Relaxed structures: MnSe

A uniaxial stress strained MnSe along [1-100]. Positive strain is tensile. The atoms and the rest of the lattice relaxed, so that the only stress is the imposed one.

MnSe (P63/mmc), -1% uniaxial strain along [1-100], spin-polarized, relaxed in PBE (VASP):
{"group": "Cmcm", "cell": {"a": 3.798, "b": 6.496, "c": 6.187}, "sites": [["Mn", "4a", 0, 0, 0], ["Se", "4c", 0, 0.3337, 0.25]]}

MnSe (P63/mmc), -0.5% uniaxial strain along [1-100], spin-polarized, relaxed in PBE (VASP):
{"group": "Cmcm", "cell": {"a": 3.794, "b": 6.528, "c": 6.18}, "sites": [["Mn", "4a", 0, 0, 0], ["Se", "4c", 0, 0.3335, 0.25]]}

MnSe (P63/mmc), +0.5% uniaxial strain along [1-100], spin-polarized, relaxed in PBE (VASP):
{"group": "Cmcm", "cell": {"a": 3.782, "b": 6.594, "c": 6.166}, "sites": [["Mn", "4a", 0, 0, 0], ["Se", "4c", 0, 0.3332, 0.75]]}

MnSe (P63/mmc), +1% uniaxial strain along [1-100], spin-polarized, relaxed in PBE (VASP):
{"group": "Cmcm", "cell": {"a": 3.777, "b": 6.627, "c": 6.159}, "sites": [["Mn", "4a", 0, 0, 0], ["Se", "4c", 0, 0.3331, 0.75]]}

MnSe (P63/mmc), +1% uniaxial strain along [1-100], spin-polarized, relaxed in r2SCAN (VASP):
{"group": "Cmcm", "cell": {"a": 3.8, "b": 6.669, "c": 6.26}, "sites": [["Mn", "4a", 0, 0, 0], ["Se", "4c", 0, 0.3332, 0.75]]}

MnSe (P63/mmc), +1% uniaxial strain along [1-100], spin-polarized, relaxed in LDA (CP2K):
{"group": "Cmcm", "cell": {"a": 3.655, "b": 6.409, "c": 5.938}, "sites": [["Mn", "4a", 0, 0, 0], ["Se", "4c", 0, 0.3329, 0.75]]}

MnSe (P63/mmc), +1% uniaxial strain along [1-100], other dimensions held, spin-polarized, relaxed in PBE (VASP):
{"group": "Cmcm", "cell": {"a": 3.788, "b": 6.627, "c": 6.173}, "sites": [["Mn", "4a", 0, 0, 0], ["Se", "4c", 0, 0.3332, 0.75]]}
